Relaxed structures: ScNbO4

In ScNbO4, one Sc atom in 8 was replaced by Li or K. All runs used one cell of 48 atoms, in which the atoms and the lattice relaxed.

Li substituting for Sc in ScNbO4 (P2/c), 1 in 8, spin-polarized, relaxed in HSE06:
{"group": "C2", "cell": {"a": 13.856, "b": 11.452, "c": 9.58, "beta": 132.4}, "sites": [["Li", "2a", 0, 0.4613, 0], ["Nb", "4c", 0.0042, 0.2199, 0.7527], ["Nb", "4c", 0.0051, 0.7132, 0.7524], ["Nb", "4c", 0.2321, 0.5377, 0.4667], ["Nb", "4c", 0.2492, 0.5343, 0.9998], ["O", "4c", 0.0752, 0.8165, 0.692], ["O", "4c", 0.0772, 0.8129, 0.1963], ["O", "4c", 0.0784, 0.3193, 0.6931], ["O", "4c", 0.0837, 0.3084, 0.2065], ["O", "4c", 0.0853, 0.0685, 0.7358], ["O", "4c", 0.0863, 0.5708, 0.2242], ["O", "4c", 0.0876, 0.0671, 0.2291], ["O", "4c", 0.0928, 0.5725, 0.7339], ["O", "4c", 0.1535, 0.1823, 0.0158], ["O", "4c", 0.1571, 0.1758, 0.5152], ["O", "4c", 0.1571, 0.6789, 0.5136], ["O", "4c", 0.1635, 0.6825, 0.0179], ["O", "4c", 0.1709, 0.4361, 0.5489], ["O", "4c", 0.1721, 0.9364, 0.5553], ["O", "4c", 0.1735, 0.9354, 0.061], ["O", "4c", 0.1814, 0.4332, 0.0581], ["Sc", "2a", 0, 0.9467, 0], ["Sc", "2b", 0, 0.4667, 0.5], ["Sc", "2b", 0, 0.9658, 0.5], ["Sc", "4c", 0.2479, 0.2876, 0.7435], ["Sc", "4c", 0.2479, 0.2905, 0.2475]]}

Li substituting for Sc in ScNbO4 (P2/c), 1 in 8, spin-polarized, relaxed in PBEsol:
{"group": "C2", "cell": {"a": 13.858, "b": 11.334, "c": 9.639, "beta": 132.96}, "sites": [["Li", "2a", 0, 0.4634, 0], ["Nb", "4c", 0.0007, 0.2172, 0.25], ["Nb", "4c", 0.0016, 0.7155, 0.2521], ["Nb", "4c", 0.2442, 0.5341, 0.4882], ["Nb", "4c", 0.2477, 0.5317, 0.0008], ["O", "4c", 0.0765, 0.8192, 0.1944], ["O", "4c", 0.0779, 0.8159, 0.6938], ["O", "4c", 0.0791, 0.317, 0.6947], ["O", "4c", 0.0817, 0.3163, 0.2056], ["O", "4c", 0.0901, 0.5708, 0.7324], ["O", "4c", 0.0925, 0.0697, 0.7336], ["O", "4c", 0.0927, 0.5758, 0.2347], ["O", "4c", 0.0937, 0.0723, 0.2367], ["O", "4c", 0.1537, 0.177, 0.0154], ["O", "4c", 0.1578, 0.1768, 0.5193], ["O", "4c", 0.158, 0.6797, 0.5189], ["O", "4c", 0.1611, 0.6802, 0.016], ["O", "4c", 0.1712, 0.9319, 0.5543], ["O", "4c", 0.1716, 0.4327, 0.5535], ["O", "4c", 0.1719, 0.9336, 0.0563], ["O", "4c", 0.1757, 0.4291, 0.0548], ["Sc", "2a", 0, 0.9692, 0], ["Sc", "2b", 0, 0.4637, 0.5], ["Sc", "2b", 0, 0.9635, 0.5], ["Sc", "4c", 0.2446, 0.2876, 0.2441], ["Sc", "4c", 0.2489, 0.7859, 0.2494]]}

Li substituting for Sc in ScNbO4 (P2/c), 1 in 8, spin-polarized, relaxed in r2SCAN:
{"group": "C2", "cell": {"a": 13.884, "b": 11.451, "c": 9.603, "beta": 132.5}, "sites": [["Li", "2a", 0, 0.4601, 0], ["Nb", "4c", 0.0025, 0.2197, 0.752], ["Nb", "4c", 0.0036, 0.7145, 0.7521], ["Nb", "4c", 0.2339, 0.5365, 0.4699], ["Nb", "4c", 0.2473, 0.5327, 0.9975], ["O", "4c", 0.0763, 0.8168, 0.6929], ["O", "4c", 0.0768, 0.8161, 0.1956], ["O", "4c", 0.0794, 0.3187, 0.6945], ["O", "4c", 0.0836, 0.3119, 0.2064], ["O", "4c", 0.0858, 0.0681, 0.7352], ["O", "4c", 0.0874, 0.5724, 0.2248], ["O", "4c", 0.0896, 0.0695, 0.2319], ["O", "4c", 0.0921, 0.5719, 0.7324], ["O", "4c", 0.1527, 0.1799, 0.0171], ["O", "4c", 0.1569, 0.1763, 0.5168], ["O", "4c", 0.1576, 0.6795, 0.5148], ["O", "4c", 0.1638, 0.6818, 0.0183], ["O", "4c", 0.1706, 0.4348, 0.5492], ["O", "4c", 0.1715, 0.935, 0.555], ["O", "4c", 0.1731, 0.934, 0.06], ["O", "4c", 0.179, 0.4315, 0.0563], ["Sc", "2a", 0, 0.954, 0], ["Sc", "2b", 0, 0.4655, 0.5], ["Sc", "2b", 0, 0.9646, 0.5], ["Sc", "4c", 0.2474, 0.2891, 0.2469], ["Sc", "4c", 0.2493, 0.2871, 0.7457]]}

Li substituting for Sc in ScNbO4 (P2/c), 1 in 8, spin-polarized, relaxed in r2SCAN+rVV10:
{"group": "C2", "cell": {"a": 13.85, "b": 11.401, "c": 9.584, "beta": 132.55}, "sites": [["Li", "2a", 0, 0.4599, 0], ["Nb", "4c", 0.0025, 0.2201, 0.752], ["Nb", "4c", 0.0038, 0.715, 0.7528], ["Nb", "4c", 0.2336, 0.536, 0.4694], ["Nb", "4c", 0.2471, 0.5318, 0.9978], ["O", "4c", 0.0768, 0.8177, 0.6936], ["O", "4c", 0.0769, 0.8173, 0.196], ["O", "4c", 0.0798, 0.3194, 0.6951], ["O", "4c", 0.0839, 0.3133, 0.207], ["O", "4c", 0.0867, 0.0687, 0.7354], ["O", "4c", 0.0869, 0.573, 0.2231], ["O", "4c", 0.0914, 0.0703, 0.233], ["O", "4c", 0.0926, 0.5725, 0.7324], ["O", "4c", 0.1518, 0.1786, 0.0176], ["O", "4c", 0.1565, 0.1757, 0.517], ["O", "4c", 0.1572, 0.679, 0.5146], ["O", "4c", 0.1642, 0.6814, 0.0189], ["O", "4c", 0.1702, 0.4339, 0.5485], ["O", "4c", 0.1711, 0.9342, 0.5544], ["O", "4c", 0.1726, 0.933, 0.0589], ["O", "4c", 0.1773, 0.4304, 0.0549], ["Sc", "2a", 0, 0.9559, 0], ["Sc", "2b", 0, 0.4661, 0.5], ["Sc", "2b", 0, 0.9653, 0.5], ["Sc", "4c", 0.2476, 0.2884, 0.2473], ["Sc", "4c", 0.2495, 0.2869, 0.7458]]}

K substituting for Sc in ScNbO4 (P2/c), 1 in 8, spin-polarized, relaxed in HSE06:
48
Lattice="4.7013 -5.7355 5.1337 -4.701 -5.7346 -5.1328 4.9476 5.7353 -5.2192" pbc="T T T"
Sc 0.205 -0.963 -8.965
O -1.172 -2.243 -8.101
O 1.41 -0.769 -7.337
Nb 2.587 -1.804 -6.405
O 3.869 -0.671 -5.635
O 3.538 2.223 -5.564
O -1.186 -3.496 -5.538
O 3.543 -3.521 -5.51
O 1.471 -2.244 -4.831
O -3.576 -5.065 -4.656
O 1.172 -5.097 -4.688
O 1.374 0.565 -4.473
Nb -2.223 -3.957 -4.04
Sc 0.094 -0.964 -3.967
Sc -0.029 -6.845 -3.885
Nb 2.435 -3.954 -3.925
Sc 5.029 -1.108 -3.914
Nb 2.566 1.781 -3.874
O 3.627 -5.17 -3.325
O -1.079 -5.089 -3.079
O 3.828 0.638 -3.111
O -1.258 -2.292 -2.85
O 3.563 -2.262 -2.901
O -1.287 -8.046 -2.744
O 6.478 -3.115 -2.632
O 6.188 2.237 -2.261
O 1.131 -6.407 -2.164
O 1.464 -3.513 -2.234
O 1.118 -0.68 -2.081
O 6.072 -0.617 -2.122
Nb 2.413 -7.54 -1.393
Nb 2.421 -1.792 -1.43
Sc 0.026 -4.732 -1.291
K 4.85 -4.383 -1.332
Sc 4.851 0.953 -1.333
Nb 7.28 -1.793 -1.237
O 8.584 -0.68 -0.585
O 3.59 -6.504 -0.462
O 3.629 -0.617 -0.544
O 3.225 -3.113 -0.032
O 1.341 -8.045 0.166
O 6.138 -2.262 0.234
O 1.314 -2.292 0.27
O 1.131 -5.089 0.498
Nb 2.276 -3.958 1.46
O 3.629 -5.066 2.076
O 6.159 -3.522 2.846
Sc 4.727 -4.637 3.843

K substituting for Sc in ScNbO4 (P2/c), 1 in 8, spin-polarized, relaxed in PBEsol:
48
Lattice="4.6785 -5.6939 5.0966 -4.6785 -5.694 -5.0967 4.9579 5.6939 -5.2126" pbc="T T T"
Sc 0.26 -0.963 -8.938
O -1.11 -2.262 -8.097
O 1.443 -0.731 -7.308
Nb 2.594 -1.782 -6.33
O 3.906 -0.674 -5.564
O 3.546 2.184 -5.618
O -1.163 -3.441 -5.515
O 3.539 -3.508 -5.442
O 1.45 -2.262 -4.782
O 1.153 -5.095 -4.659
O -3.574 -5.026 -4.627
O 1.399 0.5 -4.498
Nb -2.208 -3.9 -4.014
Sc -0.071 -6.883 -3.919
Nb 2.417 -3.961 -3.879
Sc 5.09 -1.189 -3.863
Sc 0.08 -0.963 -3.941
Nb 2.602 1.732 -3.903
O 3.619 -5.194 -3.285
O -1.102 -5.071 -3.051
O 3.866 0.598 -3.123
O -1.27 -2.271 -2.872
O 3.563 -2.268 -2.87
O 6.316 -2.97 -2.76
O -1.233 -8.017 -2.619
O 6.182 2.253 -2.267
O 1.113 -6.368 -2.219
O 1.473 -3.51 -2.164
O 1.109 -0.65 -2.064
O 6.096 -0.545 -2.124
Nb 2.425 -7.476 -1.452
Nb 2.406 -1.772 -1.405
Sc 0.03 -4.763 -1.285
K 4.849 -4.337 -1.343
Nb 7.292 -1.772 -1.281
Sc 4.849 0.979 -1.343
O 8.589 -0.649 -0.622
O 3.601 -0.545 -0.562
O 3.576 -6.424 -0.474
O 1.294 -8.016 0.05
O 3.382 -2.969 0.075
O 6.134 -2.267 0.185
O 1.331 -2.271 0.302
O 1.163 -5.071 0.481
Nb 2.269 -3.9 1.444
O 3.635 -5.026 2.057
O 6.159 -3.508 2.756
Sc 4.709 -4.519 3.812

K substituting for Sc in ScNbO4 (P2/c), 1 in 8, spin-polarized, relaxed in r2SCAN:
48
Lattice="4.6988 -5.7252 5.1301 -4.6986 -5.7247 -5.1298 4.9646 5.725 -5.2334" pbc="T T T"
Sc 0.244 -0.962 -8.975
O -1.131 -2.262 -8.135
O 1.434 -0.738 -7.338
Nb 2.593 -1.788 -6.371
O 3.9 -0.675 -5.599
O 3.551 2.203 -5.626
O -1.17 -3.472 -5.547
O 3.548 -3.523 -5.474
O 1.455 -2.262 -4.811
O -3.582 -5.053 -4.659
O 1.164 -5.115 -4.689
O 1.394 0.523 -4.516
Nb -2.211 -3.94 -4.046
Sc 0.08 -0.961 -3.97
Sc -0.067 -6.905 -3.923
Nb 2.425 -3.979 -3.906
Sc 5.089 -1.181 -3.893
Nb 2.597 1.745 -3.91
O 3.628 -5.203 -3.301
O -1.099 -5.097 -3.071
O 3.858 0.61 -3.128
O -1.284 -2.283 -2.888
O 3.575 -2.271 -2.882
O -1.254 -8.051 -2.655
O 6.378 -3.021 -2.742
O 6.193 2.253 -2.269
O 1.123 -6.4 -2.217
O 1.47 -3.522 -2.191
O 1.115 -0.661 -2.083
O 6.107 -0.568 -2.133
Nb 2.429 -7.514 -1.445
Nb 2.413 -1.778 -1.422
Sc 0.029 -4.771 -1.291
K 4.86 -4.352 -1.344
Nb 7.308 -1.778 -1.264
Sc 4.861 0.968 -1.343
O 8.607 -0.662 -0.603
O 3.614 -0.569 -0.553
O 3.588 -6.464 -0.477
O 1.31 -8.053 0.071
O 3.343 -3.021 0.056
O 6.146 -2.271 0.195
O 1.339 -2.282 0.303
O 1.158 -5.097 0.488
Nb 2.27 -3.941 1.463
O 3.64 -5.054 2.078
O 6.174 -3.524 2.788
Sc 4.729 -4.562 3.839

K substituting for Sc in ScNbO4 (P2/c), 1 in 8, spin-polarized, relaxed in r2SCAN+rVV10:
48
Lattice="4.6895 -5.6899 5.1118 -4.6899 -5.6906 -5.1121 4.9619 5.6902 -5.2207" pbc="T T T"
Sc 0.257 -0.963 -8.954
O -1.111 -2.262 -8.111
O 1.444 -0.714 -7.322
Nb 2.586 -1.771 -6.344
O 3.899 -0.665 -5.577
O 3.558 2.195 -5.616
O -1.16 -3.437 -5.529
O 3.545 -3.497 -5.439
O 1.443 -2.261 -4.798
O 1.164 -5.101 -4.678
O -3.578 -5.029 -4.65
O 1.401 0.499 -4.523
Nb -2.206 -3.92 -4.036
Sc 0.074 -0.963 -3.955
Sc -0.068 -6.879 -3.913
Nb 2.421 -3.967 -3.886
Sc 5.088 -1.188 -3.884
Nb 2.599 1.723 -3.911
O 3.619 -5.191 -3.274
O -1.1 -5.077 -3.06
O 3.856 0.588 -3.119
O -1.287 -2.272 -2.88
O 3.572 -2.266 -2.868
O 6.353 -2.994 -2.753
O -1.238 -8.02 -2.62
O 6.181 2.254 -2.268
O 1.122 -6.356 -2.22
O 1.463 -3.495 -2.179
O 1.112 -0.643 -2.079
O 6.108 -0.549 -2.138
Nb 2.435 -7.461 -1.453
Nb 2.408 -1.757 -1.418
Sc 0.029 -4.745 -1.288
K 4.855 -4.316 -1.343
Nb 7.303 -1.757 -1.267
Sc 4.855 0.971 -1.342
O 8.598 -0.643 -0.606
O 3.577 -6.403 -0.475
O 3.602 -0.548 -0.546
O 1.298 -8.018 0.045
O 3.359 -2.993 0.069
O 6.138 -2.266 0.184
O 1.347 -2.272 0.305
O 1.158 -5.076 0.484
Nb 2.264 -3.92 1.46
O 3.636 -5.029 2.073
O 6.166 -3.498 2.755
Sc 4.719 -4.502 3.823
